LiIr2AgO6 (R3)

The starting structure is that of LiOsO3 (R3c), with half of the Li replaced by Ag and Os replaced by Ir in one ordered arrangement.

Method
Structure relaxed by PBEsol in the program VASP. Relaxed separately: the machine-learned potential MACE-MPA-0.

Computing times, on virtual CPUs of a shared AMD EPYC server
Method | k-points | One run
PBEsol (VASP) | 7×7×7 | 3.3 min on 1 CPU
r2SCAN (VASP) | 7×7×7 | 6.8 min on 1 CPU
MACE-MPA-0 | n/a | under 1 s on 1 CPU
One run is the wall time to compute the 10-atom cell from scratch, at fixed geometry with those k-points, plus any analysis of its bands, orbitals and charges, which differs between methods.

The relaxed crystal lies within 0.1 Å of the higher symmetry R32. In a test of crystals so near a higher symmetry, about one in twenty had stopped over 1 meV per atom short of its minimum. The density of states is a broadened average over interpolated bands, and can be 20% or more from the value at the Fermi level itself. The k-mesh alone can make changes of about 3% in the density of states, so its trend here is hardly resolved.

Structure
The crystal is trigonal (R3). Its primitive cell in extended XYZ format, in Å:
10
Lattice="2.6449 -1.527 4.3585 0 3.054 4.3585 -2.6449 -1.527 4.3585" pbc="T T T"
Li 0 0 3.162
O -1.05 -1.239 5.382
O 1.598 -0.29 5.382
O -0.548 1.529 5.382
O -1.66 0.18 7.558
O 0.674 -1.528 7.558
O 0.986 1.347 7.558
Ag 0 0 9.733
Ir 0 0 6.485
Ir 0 0 12.99

Properties
Method | Formation energy (eV/atom) | Volume per atom (Å³) | Bulk modulus (GPa) | Density of states at E_F (states/eV per atom)
PBEsol | −0.799 | 10.56 | n/a | 0.62
MACE-MPA-0 | −0.863 | 10.97 | 160 | n/a

It has no band gap in PBEsol, and the states at the Fermi level are mainly Ir d and O p.

Stability
At 0 K, MACE-MPA-0 finds no imaginary vibration in a supercell of 80 atoms.